CuNiAl (I4mm)

CuNiAl was built from CoNiAl (I4mm; itself made from Al by substitution) by replacing Co by Cu.

Method
PBE: plane-wave DFT (VASP), gave the structure
PET-OMat-S: machine-learned potential, relaxed for itself

Computing times, on virtual CPUs of a shared server
Method | k-points | One run
PBE (VASP) | 13×13×13 | 1.8 min on 1 CPU
PET-OMat-S | n/a | under 1 s on 1 CPU
One run is the wall time to compute the 3-atom cell from scratch, at fixed geometry with those k-points, plus any analysis of its bands, orbitals and charges, which differs between methods.

The density of states is a broadened average over interpolated bands, and can be 20% or more from the value at the Fermi level itself. The properties listed below are for a state with no moment on Ni. The Fermi velocity is from interpolated bands, which at times puts it 10 to 20% too low.

Structure
The crystal is tetragonal (I4mm). Its primitive cell in extended XYZ format, in Å:
3
Lattice="2.0897 0 2.0897 2.0897 0 -2.0897 0 4.1866 2.0897" pbc="T T T"
Al 2.09 2.739 2.09
Cu 2.09 0.005 2.09
Ni 2.09 1.442 0

Stability
At 0 K, PET-OMat-S finds no imaginary vibration in a supercell of 24 atoms.

Properties
Formation energy (eV/atom): PBE gives −0.348, PET-OMat-S gives −0.346
Volume per atom (Å³): PBE gives 12.19, PET-OMat-S gives 12.06
Bulk modulus (GPa): PET-OMat-S gives 149
Density of states at E_F (states/eV per atom): PBE gives 0.46
Mean Fermi velocity (10⁵ m/s): PBE gives 6.6

It has no band gap in PBE. The force field EAM has no result, as it relaxes the crystal to another structure.